Cr2SiMoC4 (P3m1)

This crystal was built from Ti2SiMoC4 (P3m1; itself made from SiC by substitution) by replacing Ti by Cr.

The geometry is from r2SCAN (our DFT code, 500 eV cutoff) under symmetry constraints. Values from the hybrid HSE06 (our DFT code), PBEsol (our DFT code) and the machine-learned potential PET-OMat-S follow a separate relaxation.

Computing times, on virtual CPUs of a shared AMD EPYC server
Method | k-points | One run
r2SCAN (our DFT code) | 15×15×4 | 2.6 min on 1 CPU
PBEsol (our DFT code) | 15×15×4 | 1.9 min on 1 CPU
r2SCAN+SOC (VASP) | 15×15×4 | not given
LAK (VASP) | 15×15×4 | not given
mBEEF (VASP) | 15×15×4 | not given
HSE06 (our DFT code) | 12×12×3 | 4.9 min on 8 CPUs
PET-OMat-S | n/a | under 1 s on 1 CPU
PBEsol+DMFT (w2dynamics) | 16×16×4 | not given
One run is the wall time to compute the 8-atom cell from scratch, at fixed geometry with those k-points, plus any analysis of its bands, orbitals and charges, which differs between methods. DMFT's k-points and times are for primitive cells, which can have fewer atoms, and one run covers its bands and all the iterations of its loop.

r2SCAN tends to overstate a metal's moments. The formation energy's elemental references include diamond-cubic C. HSE06 tends to make a metal's bands too wide and its moments too large, so a GGA is often nearer to measurement. The density of states is a broadened average over interpolated bands, and can be 20% or more from the value at the Fermi level itself. The spins were started parallel, and another order may lie lower.

The crystal is trigonal (P3m1). Its primitive cell in extended XYZ format, in Å:
8
Lattice="3.1384 0 0 -1.5692 2.718 0 0 0 10.7183" pbc="T T T"
C 1.569 0.906 8.17
C 0 1.812 2.59
C 0 0 5.287
C 0 0 0.111
Si 0 0 2.046
Cr 1.569 0.906 10.104
Cr 0 1.812 4.615
Mo 0 0 7.292

At 0 K, r2SCAN finds no imaginary vibration at the zone centre. In r2SCAN it is unstable against its elements.

Property | r2SCAN | HSE06 | PBEsol | PET-OMat-S
Formation energy (eV/atom) | 0.257 | n/a | 0.389 | 0.313
Spin moment per atom (μB) | 0.55 | 0.72 | 0.32 | n/a
Volume per atom (Å³) | 11.43 | n/a | 10.96 | 11.31
Bulk modulus (GPa) | n/a | n/a | n/a | 175
Density of states at E_F (states/eV per atom) | 0.36 | 0.23 | 0.78 | n/a
Highest phonon at Γ (cm⁻¹) | 757 | n/a | 783 | 749

It has no band gap in r2SCAN, and the states at the Fermi level are mainly Mo d and Cr d. It has none in HSE06 either. Dynamical mean-field theory (PBEsol+DMFT in w2dynamics; U = 4.5 eV and J = 0.7 eV on Cr d; U = 3.2 eV and J = 0.53 eV on Mo d) describes the paramagnet at 600 K. Such results depend on U and J. The paramagnet is a bad metal, in which d electrons of Cr scatter too strongly to form quasiparticles, so it has no mass enhancement. It has unscreened d moments of up to 1.5 μB.